Relaxed structures: Sr3CoZnO6

In Sr3CoZnO6, one Zn atom in 4 was replaced by In or Au. All runs used one cell of 44 atoms, in which the atoms and the lattice relaxed.

In substituting for Zn in Sr3CoZnO6 (R-3c), 1 in 4, spin-polarized, relaxed in r2SCAN:
{"group": "R32", "cell": {"a": 9.522, "c": 21.762}, "sites": [["Co", "6c", 0, 0, 0.1246], ["Co", "6c", 0, 0, 0.3726], ["In", "3b", 0, 0, 0.5], ["O", "18f", 0.0195, 0.8524, 0.9291], ["O", "18f", 0.0197, 0.1674, 0.6799], ["O", "18f", 0.0199, 0.8498, 0.4284], ["O", "18f", 0.0201, 0.1679, 0.1781], ["Sr", "9d", 0, 0.635, 0], ["Sr", "9e", 0, 0.6306, 0.5], ["Sr", "18f", 0.0025, 0.3654, 0.749], ["Zn", "3a", 0, 0, 0], ["Zn", "6c", 0, 0, 0.2491]]}

In substituting for Zn in Sr3CoZnO6 (R-3c), 1 in 4, spin-polarized, relaxed in PBEsol:
{"group": "R32", "cell": {"a": 9.438, "c": 21.755}, "sites": [["Co", "6c", 0, 0, 0.1246], ["Co", "6c", 0, 0, 0.3727], ["In", "3b", 0, 0, 0.5], ["O", "18f", 0.019, 0.851, 0.9289], ["O", "18f", 0.0191, 0.1677, 0.6795], ["O", "18f", 0.0193, 0.8489, 0.4279], ["O", "18f", 0.0199, 0.1689, 0.1782], ["Sr", "9d", 0, 0.6359, 0], ["Sr", "9e", 0, 0.6308, 0.5], ["Sr", "18f", 0.0032, 0.3651, 0.749], ["Zn", "3a", 0, 0, 0], ["Zn", "6c", 0, 0, 0.2488]]}
